Relaxed structures: Mg4ZnGa

In Mg4ZnGa, every Mg atom was replaced by Al or Cd. Each began in the structure of Mg4ZnGa, and the atoms and the lattice relaxed within its symmetry.

Mg4ZnGa (P4/mmm), relaxed in r2SCAN (our DFT code):
{"group": "P4/mmm", "cell": {"a": 3.245, "c": 11.165}, "sites": [["Ga", "1d", 0.5, 0.5, 0.5], ["Mg", "2g", 0, 0, 0.3426], ["Mg", "2h", 0.5, 0.5, 0.1474], ["Zn", "1a", 0, 0, 0]]}

Mg4ZnGa (P4/mmm), relaxed in PBEsol (our DFT code):
{"group": "P4/mmm", "cell": {"a": 3.243, "c": 11.146}, "sites": [["Ga", "1d", 0.5, 0.5, 0.5], ["Mg", "2g", 0, 0, 0.3423], ["Mg", "2h", 0.5, 0.5, 0.1478], ["Zn", "1a", 0, 0, 0]]}

Mg4ZnGa (P4/mmm), relaxed in rev-vdW-DF2 (VASP):
{"group": "P4/mmm", "cell": {"a": 3.264, "c": 11.179}, "sites": [["Ga", "1d", 0.5, 0.5, 0.5], ["Mg", "2g", 0, 0, 0.3417], ["Mg", "2h", 0.5, 0.5, 0.1487], ["Zn", "1a", 0, 0, 0]]}

Mg4ZnGa (P4/mmm), relaxed in TM (VASP):
{"group": "P4/mmm", "cell": {"a": 3.21, "c": 11.081}, "sites": [["Ga", "1d", 0.5, 0.5, 0.5], ["Mg", "2g", 0, 0, 0.3412], ["Mg", "2h", 0.5, 0.5, 0.1484], ["Zn", "1a", 0, 0, 0]]}

Mg4ZnGa (P4/mmm), relaxed in HSE06 (our DFT code):
{"group": "P4/mmm", "cell": {"a": 3.314, "c": 11.021}, "sites": [["Ga", "1d", 0.5, 0.5, 0.5], ["Mg", "2g", 0, 0, 0.3465], ["Mg", "2h", 0.5, 0.5, 0.151], ["Zn", "1a", 0, 0, 0]]}

Mg4ZnGa (P4/mmm), relaxed in HSE12+SOC (our DFT code):
{"group": "P4/mmm", "cell": {"a": 3.315, "c": 10.996}, "sites": [["Ga", "1d", 0.5, 0.5, 0.5], ["Mg", "2g", 0, 0, 0.3469], ["Mg", "2h", 0.5, 0.5, 0.1514], ["Zn", "1a", 0, 0, 0]]}

Al4ZnGa (P4/mmm), relaxed in PBEsol (our DFT code):
{"group": "P4/mmm", "cell": {"a": 2.845, "c": 11.845}, "sites": [["Al", "2g", 0, 0, 0.329], ["Al", "2h", 0.5, 0.5, 0.1599], ["Ga", "1d", 0.5, 0.5, 0.5], ["Zn", "1a", 0, 0, 0]]}

Al4ZnGa (P4/mmm), relaxed in rev-vdW-DF2 (VASP):
{"group": "P4/mmm", "cell": {"a": 2.87, "c": 11.954}, "sites": [["Al", "2g", 0, 0, 0.3286], ["Al", "2h", 0.5, 0.5, 0.1606], ["Ga", "1d", 0.5, 0.5, 0.5], ["Zn", "1a", 0, 0, 0]]}

Al4ZnGa (P4/mmm), relaxed in TM (VASP):
{"group": "P4/mmm", "cell": {"a": 2.815, "c": 11.752}, "sites": [["Al", "2g", 0, 0, 0.3294], ["Al", "2h", 0.5, 0.5, 0.1609], ["Ga", "1d", 0.5, 0.5, 0.5], ["Zn", "1a", 0, 0, 0]]}

Al4ZnGa (P4/mmm), relaxed in HSE06 (our DFT code):
{"group": "P4/mmm", "cell": {"a": 2.868, "c": 11.897}, "sites": [["Al", "2g", 0, 0, 0.3334], ["Al", "2h", 0.5, 0.5, 0.1641], ["Ga", "1d", 0.5, 0.5, 0.5], ["Zn", "1a", 0, 0, 0]]}

Al4ZnGa (P4/mmm), relaxed in HSE12+SOC (our DFT code):
{"group": "P4/mmm", "cell": {"a": 2.864, "c": 11.872}, "sites": [["Al", "2g", 0, 0, 0.3337], ["Al", "2h", 0.5, 0.5, 0.1645], ["Ga", "1d", 0.5, 0.5, 0.5], ["Zn", "1a", 0, 0, 0]]}

Cd4ZnGa (P4/mmm), relaxed in PBEsol (our DFT code) (doubtful: two programs disagree under PBEsol):
{"group": "P4/mmm", "cell": {"a": 3.03, "c": 12.731}, "sites": [["Cd", "2g", 0, 0, 0.3287], ["Cd", "2h", 0.5, 0.5, 0.1513], ["Ga", "1d", 0.5, 0.5, 0.5], ["Zn", "1a", 0, 0, 0]]}

Cd4ZnGa (P4/mmm), relaxed in rev-vdW-DF2 (VASP):
{"group": "P4/mmm", "cell": {"a": 3.106, "c": 12.82}, "sites": [["Cd", "2g", 0, 0, 0.3296], ["Cd", "2h", 0.5, 0.5, 0.1521], ["Ga", "1d", 0.5, 0.5, 0.5], ["Zn", "1a", 0, 0, 0]]}

Cd4ZnGa (P4/mmm), relaxed in TM (VASP):
{"group": "P4/mmm", "cell": {"a": 3.012, "c": 12.688}, "sites": [["Cd", "2g", 0, 0, 0.3294], ["Cd", "2h", 0.5, 0.5, 0.1513], ["Ga", "1d", 0.5, 0.5, 0.5], ["Zn", "1a", 0, 0, 0]]}

Cd4ZnGa (P4/mmm), relaxed in HSE06 (our DFT code):
{"group": "P4/mmm", "cell": {"a": 3.112, "c": 12.791}, "sites": [["Cd", "2g", 0, 0, 0.332], ["Cd", "2h", 0.5, 0.5, 0.1526], ["Ga", "1d", 0.5, 0.5, 0.5], ["Zn", "1a", 0, 0, 0]]}

Cd4ZnGa (P4/mmm), relaxed in HSE12+SOC (our DFT code):
{"group": "P4/mmm", "cell": {"a": 3.104, "c": 12.768}, "sites": [["Cd", "2g", 0, 0, 0.3316], ["Cd", "2h", 0.5, 0.5, 0.1525], ["Ga", "1d", 0.5, 0.5, 0.5], ["Zn", "1a", 0, 0, 0]]}

Al4ZnGa (P4/mmm), held on the lattice of Mg4ZnGa, relaxed in r2SCAN (our DFT code) (doubtful: two programs disagree under PBEsol):
{"group": "P4/mmm", "cell": {"a": 3.245, "c": 11.164}, "sites": [["Al", "2g", 0, 0, 0.3221], ["Al", "2h", 0.5, 0.5, 0.1552], ["Ga", "1d", 0.5, 0.5, 0.5], ["Zn", "1a", 0, 0, 0]]}

Al4ZnGa (P4/mmm), held on the lattice of Mg4ZnGa, relaxed in PBEsol (our DFT code) (doubtful: two programs disagree under PBEsol):
{"group": "P4/mmm", "cell": {"a": 3.243, "c": 11.146}, "sites": [["Al", "2g", 0, 0, 0.3258], ["Al", "2h", 0.5, 0.5, 0.156], ["Ga", "1d", 0.5, 0.5, 0.5], ["Zn", "1a", 0, 0, 0]]}

Al4ZnGa (P4/mmm), held on the lattice of Mg4ZnGa, relaxed in rev-vdW-DF2 (VASP):
{"group": "P4/mmm", "cell": {"a": 3.264, "c": 11.173}, "sites": [["Al", "2g", 0, 0, 0.324], ["Al", "2h", 0.5, 0.5, 0.1562], ["Ga", "1d", 0.5, 0.5, 0.5], ["Zn", "1a", 0, 0, 0]]}

Al4ZnGa (P4/mmm), held on the lattice of Mg4ZnGa, relaxed in TM (VASP):
{"group": "P4/mmm", "cell": {"a": 3.211, "c": 11.079}, "sites": [["Al", "2g", 0, 0, 0.3269], ["Al", "2h", 0.5, 0.5, 0.158], ["Ga", "1d", 0.5, 0.5, 0.5], ["Zn", "1a", 0, 0, 0]]}

Al4ZnGa (P4/mmm), held on the lattice of Mg4ZnGa, relaxed in HSE06 (our DFT code):
{"group": "P4/mmm", "cell": {"a": 3.292, "c": 11.193}, "sites": [["Al", "2g", 0, 0, 0.3185], ["Al", "2h", 0.5, 0.5, 0.1591], ["Ga", "1d", 0.5, 0.5, 0.5], ["Zn", "1a", 0, 0, 0]]}

Al4ZnGa (P4/mmm), held on the lattice of Mg4ZnGa, relaxed in HSE12+SOC (our DFT code):
{"group": "P4/mmm", "cell": {"a": 3.292, "c": 11.186}, "sites": [["Al", "2g", 0, 0, 0.3183], ["Al", "2h", 0.5, 0.5, 0.1596], ["Ga", "1d", 0.5, 0.5, 0.5], ["Zn", "1a", 0, 0, 0]]}
